Relaxed structures: TaNb

In TaNb, every Ta atom was replaced by Hf or W. Each began in the structure of TaNb, and the atoms and the lattice relaxed within its symmetry.

TaNb (P21/m), relaxed in r2SCAN (our DFT code):
{"group": "P2_1/m", "cell": {"a": 2.866, "b": 4.657, "c": 5.492, "beta": 100.28}, "sites": [["Nb", "2e", 0.3873, 0.75, 0.1244], ["Ta", "2e", 0.1415, 0.25, 0.3764]]}

TaNb (P21/m), relaxed in optB86b-vdW (VASP):
{"group": "P2_1/m", "cell": {"a": 2.85, "b": 4.642, "c": 5.479, "beta": 100.15}, "sites": [["Nb", "2e", 0.3852, 0.75, 0.1244], ["Ta", "2e", 0.1381, 0.25, 0.3758]]}

TaNb (P21/m), relaxed in TPSS (VASP):
{"group": "P2_1/m", "cell": {"a": 2.856, "b": 4.65, "c": 5.483, "beta": 100.23}, "sites": [["Nb", "2e", 0.3853, 0.75, 0.1246], ["Ta", "2e", 0.1382, 0.25, 0.376]]}

TaNb (P21/m), relaxed in SCAN+rVV10 (VASP):
{"group": "P2_1/m", "cell": {"a": 2.832, "b": 4.629, "c": 5.453, "beta": 100.11}, "sites": [["Nb", "2e", 0.3829, 0.75, 0.125], ["Ta", "2e", 0.1361, 0.25, 0.3766]]}

TaNb (P21/m), relaxed in HSEsol (our DFT code):
{"group": "P2_1/m", "cell": {"a": 2.861, "b": 4.589, "c": 5.459, "beta": 100.27}, "sites": [["Nb", "2e", 0.389, 0.75, 0.1231], ["Ta", "2e", 0.1478, 0.25, 0.3763]]}

TaNb (P21/m), relaxed in HSE06 (our DFT code):
{"group": "P2_1/m", "cell": {"a": 2.879, "b": 4.632, "c": 5.492, "beta": 100.28}, "sites": [["Nb", "2e", 0.3895, 0.75, 0.1233], ["Ta", "2e", 0.1485, 0.25, 0.3765]]}

TaNb (P21/m), relaxed in AM05 (SIESTA):
{"group": "P2_1/m", "cell": {"a": 2.836, "b": 4.621, "c": 5.445, "beta": 100.14}, "sites": [["Nb", "2e", 0.385, 0.75, 0.125], ["Ta", "2e", 0.1371, 0.25, 0.3759]]}

HfNb (P21/m), relaxed in r2SCAN (our DFT code):
{"group": "P2_1/m", "cell": {"a": 3.021, "b": 4.685, "c": 5.813, "beta": 102.96}, "sites": [["Hf", "2e", 0.1627, 0.25, 0.3623], ["Nb", "2e", 0.4278, 0.75, 0.1145]]}

HfNb (P21/m), relaxed in optB86b-vdW (VASP):
{"group": "P2_1/m", "cell": {"a": 3.001, "b": 4.655, "c": 5.771, "beta": 102.85}, "sites": [["Hf", "2e", 0.1629, 0.25, 0.3638], ["Nb", "2e", 0.4243, 0.75, 0.1148]]}

HfNb (P21/m), relaxed in TPSS (VASP):
{"group": "P2_1/m", "cell": {"a": 2.999, "b": 4.674, "c": 5.781, "beta": 102.93}, "sites": [["Hf", "2e", 0.1609, 0.25, 0.3633], ["Nb", "2e", 0.4246, 0.75, 0.1154]]}

HfNb (P21/m), relaxed in SCAN+rVV10 (VASP):
{"group": "P2_1/m", "cell": {"a": 2.989, "b": 4.629, "c": 5.746, "beta": 102.44}, "sites": [["Hf", "2e", 0.1658, 0.25, 0.3649], ["Nb", "2e", 0.4207, 0.75, 0.1144]]}

HfNb (P21/m), relaxed in HSEsol (our DFT code):
{"group": "P2_1/m", "cell": {"a": 3.015, "b": 4.64, "c": 5.752, "beta": 102.51}, "sites": [["Hf", "2e", 0.1645, 0.25, 0.3604], ["Nb", "2e", 0.4243, 0.75, 0.1112]]}

HfNb (P21/m), relaxed in HSE06 (our DFT code):
{"group": "P2_1/m", "cell": {"a": 3.038, "b": 4.676, "c": 5.836, "beta": 103.02}, "sites": [["Hf", "2e", 0.1595, 0.25, 0.3576], ["Nb", "2e", 0.4311, 0.75, 0.1129]]}

HfNb (P21/m), relaxed in AM05 (SIESTA):
{"group": "P2_1/m", "cell": {"a": 2.986, "b": 4.642, "c": 5.741, "beta": 102.71}, "sites": [["Hf", "2e", 0.1619, 0.25, 0.3639], ["Nb", "2e", 0.4229, 0.75, 0.1147]]}

WNb (P21/m), relaxed in r2SCAN (our DFT code):
{"group": "P2_1/m", "cell": {"a": 2.786, "b": 4.545, "c": 5.376, "beta": 99.82}, "sites": [["Nb", "2e", 0.3759, 0.75, 0.1271], ["W", "2e", 0.1249, 0.25, 0.3795]]}

WNb (P21/m), relaxed in optB86b-vdW (VASP):
{"group": "P2_1/m", "cell": {"a": 2.78, "b": 4.544, "c": 5.361, "beta": 99.89}, "sites": [["Nb", "2e", 0.376, 0.75, 0.1268], ["W", "2e", 0.1252, 0.25, 0.3787]]}

WNb (P21/m), relaxed in TPSS (VASP):
{"group": "P2_1/m", "cell": {"a": 2.785, "b": 4.55, "c": 5.368, "beta": 99.91}, "sites": [["Nb", "2e", 0.3762, 0.75, 0.1269], ["W", "2e", 0.1254, 0.25, 0.3788]]}

WNb (P21/m), relaxed in SCAN+rVV10 (VASP):
{"group": "P2_1/m", "cell": {"a": 2.777, "b": 4.518, "c": 5.334, "beta": 99.91}, "sites": [["Nb", "2e", 0.3745, 0.75, 0.1275], ["W", "2e", 0.1237, 0.25, 0.3791]]}

WNb (P21/m), relaxed in HSEsol (our DFT code):
{"group": "P2_1/m", "cell": {"a": 2.773, "b": 4.503, "c": 5.305, "beta": 100.21}, "sites": [["Nb", "2e", 0.3754, 0.75, 0.1267], ["W", "2e", 0.1245, 0.25, 0.3792]]}

WNb (P21/m), relaxed in HSE06 (our DFT code):
{"group": "P2_1/m", "cell": {"a": 2.787, "b": 4.523, "c": 5.351, "beta": 99.95}, "sites": [["Nb", "2e", 0.3754, 0.75, 0.1269], ["W", "2e", 0.1244, 0.25, 0.3793]]}

WNb (P21/m), relaxed in AM05 (SIESTA):
{"group": "P2_1/m", "cell": {"a": 2.767, "b": 4.523, "c": 5.334, "beta": 99.91}, "sites": [["Nb", "2e", 0.3766, 0.75, 0.127], ["W", "2e", 0.1258, 0.25, 0.3789]]}

WNb (P21/m), held on the lattice of TaNb, relaxed in r2SCAN (our DFT code):
{"group": "P2_1/m", "cell": {"a": 2.865, "b": 4.66, "c": 5.491, "beta": 100.31}, "sites": [["Nb", "2e", 0.3739, 0.75, 0.1281], ["W", "2e", 0.1229, 0.25, 0.3804]]}

WNb (P21/m), held on the lattice of TaNb, relaxed in PBEsol (our DFT code):
{"group": "P2_1/m", "cell": {"a": 2.837, "b": 4.62, "c": 5.452, "beta": 100.11}, "sites": [["Nb", "2e", 0.3749, 0.75, 0.1279], ["W", "2e", 0.124, 0.25, 0.3799]]}

WNb (P21/m), held on the lattice of TaNb, relaxed in optB86b-vdW (VASP):
{"group": "P2_1/m", "cell": {"a": 2.851, "b": 4.643, "c": 5.478, "beta": 100.15}, "sites": [["Nb", "2e", 0.3745, 0.75, 0.1278], ["W", "2e", 0.1236, 0.25, 0.3796]]}

WNb (P21/m), held on the lattice of TaNb, relaxed in TPSS (VASP):
{"group": "P2_1/m", "cell": {"a": 2.856, "b": 4.648, "c": 5.484, "beta": 100.25}, "sites": [["Nb", "2e", 0.3746, 0.75, 0.1278], ["W", "2e", 0.1238, 0.25, 0.3797]]}

WNb (P21/m), held on the lattice of TaNb, relaxed in SCAN+rVV10 (VASP):
{"group": "P2_1/m", "cell": {"a": 2.833, "b": 4.628, "c": 5.451, "beta": 100.1}, "sites": [["Nb", "2e", 0.3728, 0.75, 0.1288], ["W", "2e", 0.1227, 0.25, 0.3801]]}

WNb (P21/m), held on the lattice of TaNb, relaxed in HSEsol (our DFT code):
{"group": "P2_1/m", "cell": {"a": 2.861, "b": 4.592, "c": 5.457, "beta": 100.25}, "sites": [["Nb", "2e", 0.3734, 0.75, 0.128], ["W", "2e", 0.1227, 0.25, 0.3801]]}

WNb (P21/m), held on the lattice of TaNb, relaxed in HSE06 (our DFT code):
{"group": "P2_1/m", "cell": {"a": 2.877, "b": 4.634, "c": 5.495, "beta": 100.28}, "sites": [["Nb", "2e", 0.3729, 0.75, 0.128], ["W", "2e", 0.1222, 0.25, 0.3802]]}

WNb (P21/m), held on the lattice of TaNb, relaxed in AM05 (SIESTA):
{"group": "P2_1/m", "cell": {"a": 2.835, "b": 4.621, "c": 5.446, "beta": 100.14}, "sites": [["Nb", "2e", 0.3754, 0.75, 0.128], ["W", "2e", 0.1244, 0.25, 0.3797]]}
